Relaxed structures: TiCo8

One point defect at a time was put into TiCo8: Co vacancy (next to 10 Co and 2 Ti); Ti-on-Co antisite (next to 10 Co and 2 Ti); Co vacancy (next to 11 Co and 1 Ti). The perfect cell has 27 atoms. Its lattice was held, and the atoms relaxed.

TiCo8 (I4/mmm), spin-polarized, relaxed in r2SCAN (doubtful):
{"group": "I4/mmm", "cell": {"a": 7.556, "c": 3.549}, "sites": [["Co", "8h", 0.1727, 0.1727, 0.5], ["Co", "8i", 0, 0.3403, 0], ["Ti", "2a", 0, 0, 0]]}

A neutral Co vacancy (next to 10 Co and 2 Ti) in TiCo8 (I4/mmm), 27-atom cell, spin-polarized, relaxed in r2SCAN (doubtful):
{"group": "Fmm2", "cell": {"a": 10.648, "b": 10.685, "c": 10.685}, "sites": [["Co", "4a", 0, 0, 0.3276], ["Co", "8c", 0, 0.1665, 0.8259], ["Co", "8c", 0, 0.1696, 0.1696], ["Co", "8c", 0, 0.1812, 0.495], ["Co", "8d", 0.1659, 0, 0.8248], ["Co", "8d", 0.1681, 0, 0.1727], ["Co", "16e", 0.1668, 0.1684, 0.3319], ["Co", "16e", 0.1673, 0.1734, 0.6695], ["Co", "16e", 0.1697, 0.1686, 0.9992], ["Ti", "4a", 0, 0, 0.0001], ["Ti", "8d", 0.1547, 0, 0.5101]]}

A neutral Co vacancy (next to 10 Co and 2 Ti) in TiCo8 (I4/mmm), 27-atom cell, spin-polarized, relaxed in PBEsol (doubtful):
{"group": "Fmm2", "cell": {"a": 10.502, "b": 10.532, "c": 10.532}, "sites": [["Co", "4a", 0, 0, 0.3277], ["Co", "8c", 0, 0.1668, 0.827], ["Co", "8c", 0, 0.1698, 0.17], ["Co", "8c", 0, 0.1815, 0.4961], ["Co", "8d", 0.1633, 0, 0.8221], ["Co", "8d", 0.1683, 0, 0.1731], ["Co", "16e", 0.1668, 0.1678, 0.3322], ["Co", "16e", 0.1674, 0.173, 0.6695], ["Co", "16e", 0.1696, 0.1696, 0.9994], ["Ti", "4a", 0, 0, 0.0007], ["Ti", "8d", 0.1564, 0, 0.5086]]}

A neutral Ti-on-Co antisite (next to 10 Co and 2 Ti) in TiCo8 (I4/mmm), 27-atom cell, spin-polarized, relaxed in r2SCAN (doubtful):
{"group": "Fmm2", "cell": {"a": 10.648, "b": 10.685, "c": 10.685}, "sites": [["Co", "4a", 0, 0, 0.3279], ["Co", "8c", 0, 0.169, 0.4984], ["Co", "8c", 0, 0.1718, 0.1688], ["Co", "8c", 0, 0.1759, 0.834], ["Co", "8d", 0.1671, 0, 0.1742], ["Co", "8d", 0.1691, 0, 0.8299], ["Co", "16e", 0.1655, 0.1757, 0.9993], ["Co", "16e", 0.1675, 0.1708, 0.3294], ["Co", "16e", 0.1697, 0.1713, 0.67], ["Ti", "4a", 0, 0, 0.6823], ["Ti", "4a", 0, 0, 0.9959], ["Ti", "8d", 0.1766, 0, 0.4942]]}

A neutral Ti-on-Co antisite (next to 10 Co and 2 Ti) in TiCo8 (I4/mmm), 27-atom cell, spin-polarized, relaxed in PBEsol:
{"group": "Fmm2", "cell": {"a": 10.502, "b": 10.532, "c": 10.532}, "sites": [["Co", "4a", 0, 0, 0.3272], ["Co", "8c", 0, 0.1691, 0.4989], ["Co", "8c", 0, 0.1718, 0.168], ["Co", "8c", 0, 0.1756, 0.8346], ["Co", "8d", 0.1669, 0, 0.1739], ["Co", "8d", 0.1696, 0, 0.8302], ["Co", "16e", 0.1651, 0.1757, 0.0001], ["Co", "16e", 0.1668, 0.1705, 0.3296], ["Co", "16e", 0.1694, 0.1705, 0.6686], ["Ti", "4a", 0, 0, 0.6839], ["Ti", "4a", 0, 0, 0.9973], ["Ti", "8d", 0.1766, 0, 0.4936]]}

A neutral Co vacancy (next to 11 Co and 1 Ti) in TiCo8 (I4/mmm), 27-atom cell, spin-polarized, relaxed in r2SCAN (doubtful):
{"group": "Imm2", "cell": {"a": 7.556, "b": 10.648, "c": 7.556}, "sites": [["Co", "2a", 0, 0, 0.6596], ["Co", "4c", 0.1606, 0.5, 0.5006], ["Co", "4c", 0.1741, 0.5, 0.1737], ["Co", "4c", 0.1949, 0.5, 0.8245], ["Co", "4d", 0, 0.3344, 0.3378], ["Co", "4d", 0, 0.3352, 0.6594], ["Co", "8e", 0.1583, 0.1654, 0.4981], ["Co", "8e", 0.1688, 0.1636, 0.8309], ["Co", "8e", 0.1745, 0.1744, 0.1698], ["Ti", "2a", 0, 0, 0.0275], ["Ti", "4d", 0, 0.3413, 0.9931]]}

A neutral Co vacancy (next to 11 Co and 1 Ti) in TiCo8 (I4/mmm), 27-atom cell, spin-polarized, relaxed in PBEsol (doubtful):
{"group": "Imm2", "cell": {"a": 7.448, "b": 10.502, "c": 7.448}, "sites": [["Co", "2a", 0, 0, 0.6629], ["Co", "4c", 0.1613, 0.5, 0.4994], ["Co", "4c", 0.1745, 0.5, 0.1705], ["Co", "4c", 0.1871, 0.5, 0.823], ["Co", "4d", 0, 0.333, 0.6585], ["Co", "4d", 0, 0.3337, 0.3374], ["Co", "8e", 0.158, 0.1635, 0.4977], ["Co", "8e", 0.1697, 0.1625, 0.8309], ["Co", "8e", 0.1767, 0.1742, 0.1717], ["Ti", "2a", 0, 0, 0.0303], ["Ti", "4d", 0, 0.3372, 0.9941]]}
